Relaxed structures: Nb2W2S5Se3

In Nb2W2S5Se3, one Se atom in 6 (site 1 of 3) was replaced by P, Sb or Te. All runs used one cell of 24 atoms, in which the atoms and the lattice relaxed.

Nb2W2S5Se3 (Pm), relaxed in r2SCAN+D3(BJ):
{"group": "Pm", "cell": {"a": 5.727, "b": 3.301, "c": 12.479, "beta": 90.07}, "sites": [["Nb", "1a", 0.6752, 0, 0.7611], ["Nb", "1b", 0.8313, 0.5, 0.2416], ["S", "1a", 0.3286, 0, 0.8795], ["S", "1a", 0.6589, 0, 0.1206], ["S", "1b", 0.1712, 0.5, 0.3635], ["S", "1b", 0.173, 0.5, 0.1199], ["S", "1b", 0.8397, 0.5, 0.8835], ["Se", "1a", 0.3297, 0, 0.6265], ["Se", "1a", 0.6613, 0, 0.3792], ["Se", "1b", 0.8379, 0.5, 0.622], ["W", "1a", 0.3328, 0, 0.2421], ["W", "1b", 0.1604, 0.5, 0.7605]]}

Nb2W2S5Se3 (Pm), relaxed in rVV10:
{"group": "Pm", "cell": {"a": 5.806, "b": 3.347, "c": 12.596, "beta": 90.07}, "sites": [["Nb", "1a", 0.6744, 0, 0.7616], ["Nb", "1b", 0.8318, 0.5, 0.2412], ["S", "1a", 0.3289, 0, 0.8809], ["S", "1a", 0.6587, 0, 0.1198], ["S", "1b", 0.1707, 0.5, 0.3641], ["S", "1b", 0.1727, 0.5, 0.1186], ["S", "1b", 0.8398, 0.5, 0.8844], ["Se", "1a", 0.3302, 0, 0.625], ["Se", "1a", 0.6613, 0, 0.3803], ["Se", "1b", 0.838, 0.5, 0.6213], ["W", "1a", 0.3318, 0, 0.2418], ["W", "1b", 0.1618, 0.5, 0.761]]}

Nb2W2S5Se3 (Pm), relaxed in r2SCAN+D3(BJ)-ATM:
{"group": "Pm", "cell": {"a": 5.736, "b": 3.307, "c": 12.595, "beta": 90.07}, "sites": [["Nb", "1a", 0.6752, 0, 0.7612], ["Nb", "1b", 0.8312, 0.5, 0.2415], ["S", "1a", 0.3286, 0, 0.8784], ["S", "1a", 0.6589, 0, 0.1217], ["S", "1b", 0.1713, 0.5, 0.3621], ["S", "1b", 0.173, 0.5, 0.1209], ["S", "1b", 0.8397, 0.5, 0.8824], ["Se", "1a", 0.3297, 0, 0.6278], ["Se", "1a", 0.6612, 0, 0.3779], ["Se", "1b", 0.8378, 0.5, 0.6234], ["W", "1a", 0.3329, 0, 0.242], ["W", "1b", 0.1605, 0.5, 0.7606]]}

Nb2W2S5Se3 (Pm), relaxed in HSE06+D3(BJ):
{"group": "Pm", "cell": {"a": 5.623, "b": 3.245, "c": 12.025, "beta": 90.05}, "sites": [["Nb", "1a", 0.6777, 0, 0.7599], ["Nb", "1b", 0.8302, 0.5, 0.2425], ["S", "1a", 0.3303, 0, 0.883], ["S", "1a", 0.6597, 0, 0.1163], ["S", "1b", 0.1703, 0.5, 0.3692], ["S", "1b", 0.1724, 0.5, 0.1164], ["S", "1b", 0.8385, 0.5, 0.8883], ["Se", "1a", 0.3301, 0, 0.6211], ["Se", "1a", 0.6623, 0, 0.3851], ["Se", "1b", 0.8375, 0.5, 0.6152], ["W", "1a", 0.3339, 0, 0.2432], ["W", "1b", 0.1572, 0.5, 0.7597]]}

P substituting for Se (site 1 of 3) in Nb2W2S5Se3 (Pm), 1 in 6, relaxed in r2SCAN+D3(BJ):
24
Lattice="0 -6.5965 0 5.7138 -3.2983 0.0035 0.0072 3.2983 12.4098" pbc="T T T"
S 3.835 -6.597 1.511
S 0.916 -4.946 1.452
S 3.834 -3.298 1.515
S 0.916 -1.65 1.452
W 4.799 -8.243 2.997
Nb 1.85 -6.597 2.982
W 4.799 -4.95 2.997
Nb 1.85 -3.298 2.988
Se 3.818 -6.597 4.672
Se 0.924 -4.952 4.727
Se 3.826 -3.298 4.667
Se 0.924 -1.645 4.727
Se 1.955 -3.298 7.674
P 1.954 0 7.748
S 4.746 -4.956 7.865
S 4.746 -1.64 7.865
W 3.835 -3.298 9.375
Nb 1.011 -1.585 9.371
W 3.73 0 9.359
Nb 1.011 1.585 9.371
S 4.729 -4.958 10.889
S 1.961 -3.298 10.884
S 4.729 -1.638 10.889
S 1.952 0 10.983

P substituting for Se (site 1 of 3) in Nb2W2S5Se3 (Pm), 1 in 6, relaxed in rVV10:
24
Lattice="0 -6.6867 0 5.7953 -3.3434 -0.0009 -0.0024 3.3434 12.5102" pbc="T T T"
S 3.89 -6.687 1.497
S 0.928 -5.014 1.45
S 3.889 -3.343 1.501
S 0.928 -1.673 1.45
W 4.855 -8.356 3.009
Nb 1.887 -6.687 2.992
W 4.855 -5.018 3.009
Nb 1.886 -3.343 3
Se 3.871 -6.687 4.727
Se 3.88 -3.343 4.72
Se 0.939 -5.02 4.77
Se 0.939 -1.666 4.77
Se 1.973 -3.343 7.721
P 1.973 0 7.824
S 4.807 -5.02 7.916
S 4.807 -1.667 7.916
W 3.79 0 9.432
W 3.887 -3.343 9.455
Nb 1.004 -1.616 9.453
Nb 1.004 1.616 9.453
S 4.787 -5.024 10.995
S 1.979 -3.343 10.984
S 4.787 -1.663 10.995
S 1.971 0 11.073

P substituting for Se (site 1 of 3) in Nb2W2S5Se3 (Pm), 1 in 6, relaxed in r2SCAN+D3(BJ)-ATM:
24
Lattice="0 -6.6088 0 5.7223 -3.3044 0.0049 0.0102 3.3044 12.5287" pbc="T T T"
S 3.842 -6.609 1.542
S 0.92 -4.956 1.482
S 3.842 -3.304 1.544
S 0.92 -1.653 1.482
W 4.807 -8.259 3.027
Nb 1.853 -6.609 3.012
W 4.807 -4.958 3.027
Nb 1.854 -3.304 3.017
Se 3.826 -6.609 4.701
Se 3.833 -3.304 4.696
Se 0.927 -4.961 4.756
Se 0.927 -1.648 4.756
Se 1.958 -3.304 7.757
P 1.959 0 7.842
S 4.754 -4.964 7.959
S 4.754 -1.645 7.959
W 3.832 -3.304 9.465
Nb 1.02 -1.592 9.46
W 3.736 0 9.453
Nb 1.02 1.592 9.46
S 4.74 -4.965 10.978
S 1.965 -3.304 10.978
S 4.74 -1.644 10.978
S 1.956 0 11.074

P substituting for Se (site 1 of 3) in Nb2W2S5Se3 (Pm), 1 in 6, relaxed in HSE06+D3(BJ):
24
Lattice="0 -6.4831 0 5.606 -3.2416 0.0097 0.0207 3.2416 11.9524" pbc="T T T"
S 0.909 -4.861 1.34
S 0.909 -1.622 1.34
S 3.758 -6.483 1.414
S 3.758 -3.242 1.419
W 4.726 -8.1 2.901
Nb 1.805 -6.483 2.883
W 4.726 -4.866 2.901
Nb 1.805 -3.242 2.892
Se 3.741 -6.483 4.572
Se 0.912 -4.87 4.634
Se 3.753 -3.242 4.564
Se 0.912 -1.614 4.634
Se 1.923 -3.242 7.327
P 1.92 0 7.373
S 4.673 -4.871 7.518
S 4.673 -1.612 7.518
W 3.764 -3.242 9.026
Nb 1.014 -1.557 9.017
W 3.664 0 9.009
Nb 1.014 1.557 9.017
S 4.657 -4.876 10.536
S 1.927 -3.242 10.541
S 4.657 -1.607 10.536
S 1.921 0 10.634

Sb substituting for Se (site 1 of 3) in Nb2W2S5Se3 (Pm), 1 in 6, relaxed in r2SCAN+D3(BJ):
24
Lattice="0 -6.5226 0 5.7346 -3.2613 -0.0277 -0.06 3.2613 12.7789" pbc="T T T"
S 3.842 -6.523 1.502
S 0.909 -4.891 1.475
S 3.84 -3.261 1.496
S 0.909 -1.632 1.475
W 4.8 -8.162 2.993
Nb 1.875 -6.523 3.004
W 4.8 -4.884 2.993
Nb 1.883 -3.261 3.004
Se 3.849 -6.523 4.674
Se 0.93 -4.89 4.737
Se 3.844 -3.261 4.692
Se 0.93 -1.633 4.737
Sb 1.902 0 7.581
Se 1.905 -3.261 8.002
S 4.686 -4.892 8.227
S 4.686 -1.63 8.227
W 3.786 -3.261 9.742
Nb 0.899 -1.554 9.781
W 3.732 0 9.763
Nb 0.899 1.554 9.781
S 4.702 -4.914 11.273
S 1.888 -3.261 11.25
S 4.702 -1.608 11.273
S 1.899 0 11.334

Sb substituting for Se (site 1 of 3) in Nb2W2S5Se3 (Pm), 1 in 6, relaxed in rVV10:
24
Lattice="0 -6.6144 0 5.8092 -3.3072 -0.0251 -0.0542 3.3072 12.919" pbc="T T T"
S 3.892 -6.614 1.503
S 0.923 -4.96 1.479
S 3.89 -3.307 1.493
S 0.923 -1.654 1.479
W 4.857 -8.278 3.017
Nb 1.904 -6.614 3.029
W 4.857 -4.951 3.017
Nb 1.915 -3.307 3.027
Se 3.899 -6.614 4.738
Se 0.941 -4.956 4.793
Se 3.893 -3.307 4.758
Se 0.941 -1.658 4.793
Sb 1.929 0 7.644
Se 1.935 -3.307 8.082
S 4.755 -4.961 8.321
S 4.755 -1.653 8.321
W 3.839 -3.307 9.86
Nb 0.92 -1.577 9.896
W 3.785 0 9.884
Nb 0.92 1.577 9.896
S 4.773 -4.983 11.416
S 1.914 -3.307 11.389
S 4.773 -1.631 11.416
S 1.928 0 11.475

Sb substituting for Se (site 1 of 3) in Nb2W2S5Se3 (Pm), 1 in 6, relaxed in r2SCAN+D3(BJ)-ATM:
24
Lattice="0 -6.5348 0 5.746 -3.2674 -0.0293 -0.063 3.2674 12.9107" pbc="T T T"
S 3.848 -6.535 1.529
S 0.91 -4.901 1.501
S 3.847 -3.267 1.524
S 0.91 -1.634 1.501
W 4.812 -8.175 3.017
Nb 1.877 -6.535 3.03
W 4.812 -4.895 3.017
Nb 1.881 -3.267 3.028
Se 3.856 -6.535 4.699
Se 3.852 -3.267 4.712
Se 0.932 -4.899 4.764
Se 0.932 -1.636 4.764
Sb 1.903 0 7.686
Se 1.907 -3.267 8.11
S 4.692 -4.902 8.333
S 4.692 -1.633 8.333
W 3.793 -3.267 9.848
Nb 0.897 -1.555 9.886
W 3.739 0 9.867
Nb 0.897 1.555 9.886
S 4.709 -4.924 11.377
S 1.889 -3.267 11.352
S 4.709 -1.611 11.377
S 1.901 0 11.435

Sb substituting for Se (site 1 of 3) in Nb2W2S5Se3 (Pm), 1 in 6, relaxed in HSE06+D3(BJ):
24
Lattice="0 -6.3818 0 5.6113 -3.1909 -0.0199 -0.0437 3.1909 12.315" pbc="T T T"
S 3.763 -6.382 1.405
S 0.907 -4.786 1.375
S 3.763 -3.191 1.398
S 0.907 -1.596 1.375
W 4.703 -7.995 2.905
Nb 1.854 -6.382 2.916
W 4.703 -4.769 2.905
Nb 1.849 -3.191 2.917
Se 3.775 -6.382 4.59
Se 0.917 -4.784 4.647
Se 3.766 -3.191 4.614
Se 0.917 -1.597 4.647
Sb 1.88 0 7.182
Se 1.868 -3.191 7.614
S 4.597 -4.782 7.853
S 4.597 -1.6 7.853
W 3.694 -3.191 9.377
Nb 0.894 -1.531 9.413
W 3.642 0 9.406
Nb 0.894 1.531 9.413
S 4.615 -4.808 10.913
S 1.84 -3.191 10.916
S 4.615 -1.573 10.913
S 1.852 0 10.991

Te substituting for Se (site 1 of 3) in Nb2W2S5Se3 (Pm), 1 in 6, relaxed in r2SCAN+D3(BJ):
24
Lattice="0 -6.625 0 5.7461 -3.3125 -0.0105 -0.0226 3.3125 12.6704" pbc="T T T"
S 3.853 -6.625 1.502
S 0.912 -4.97 1.465
S 3.853 -3.312 1.498
S 0.912 -1.655 1.465
W 4.808 -8.286 2.983
Nb 1.866 -6.625 2.985
W 4.808 -4.964 2.983
Nb 1.868 -3.312 2.98
Se 3.851 -6.625 4.653
Se 0.922 -4.963 4.71
Se 3.844 -3.312 4.664
Se 0.922 -1.662 4.71
Te 1.922 0 7.691
Se 1.937 -3.312 7.968
S 4.749 -4.974 8.145
S 4.749 -1.651 8.145
W 3.84 -3.312 9.66
Nb 0.944 -1.637 9.68
W 3.818 0 9.656
Nb 0.944 1.637 9.68
S 4.732 -4.976 11.185
S 1.947 -3.312 11.16
S 4.732 -1.649 11.185
S 1.948 0 11.165

Te substituting for Se (site 1 of 3) in Nb2W2S5Se3 (Pm), 1 in 6, relaxed in rVV10:
24
Lattice="0 -6.7196 0 5.8252 -3.3598 -0.0104 -0.0227 3.3598 12.7609" pbc="T T T"
S 3.906 -6.72 1.497
S 0.925 -5.041 1.464
S 3.905 -3.36 1.49
S 0.925 -1.679 1.464
W 4.867 -8.406 3
Nb 1.895 -6.72 3.001
W 4.867 -5.033 3
Nb 1.901 -3.36 2.995
Se 3.903 -6.72 4.708
Se 3.895 -3.36 4.721
Se 0.934 -5.033 4.758
Se 0.934 -1.687 4.758
Te 1.95 0 7.74
Se 1.961 -3.36 7.996
S 4.818 -5.041 8.191
S 4.818 -1.679 8.191
W 3.887 -3.36 9.729
W 3.888 0 9.728
Nb 0.953 -1.678 9.753
Nb 0.953 1.678 9.753
S 1.974 0 11.242
S 4.798 -5.04 11.282
S 1.976 -3.36 11.259
S 4.798 -1.679 11.282

Te substituting for Se (site 1 of 3) in Nb2W2S5Se3 (Pm), 1 in 6, relaxed in r2SCAN+D3(BJ)-ATM:
24
Lattice="0 -6.6313 0 5.7534 -3.3157 -0.0121 -0.026 3.3157 12.7984" pbc="T T T"
S 3.857 -6.631 1.527
S 0.912 -4.975 1.492
S 3.857 -3.316 1.524
S 0.912 -1.657 1.492
W 4.813 -8.294 3.008
Nb 1.869 -6.631 3.01
W 4.813 -4.969 3.008
Nb 1.87 -3.316 3.006
Se 3.855 -6.631 4.68
Se 0.924 -4.968 4.736
Se 3.85 -3.316 4.688
Se 0.924 -1.663 4.736
Te 1.916 0 7.775
Se 1.94 -3.316 8.075
S 4.751 -4.983 8.248
S 4.751 -1.648 8.248
W 3.851 -3.316 9.762
Nb 0.946 -1.625 9.781
W 3.806 0 9.757
Nb 0.946 1.625 9.781
S 4.736 -4.988 11.284
S 1.946 -3.316 11.255
S 4.736 -1.643 11.284
S 1.946 0 11.279
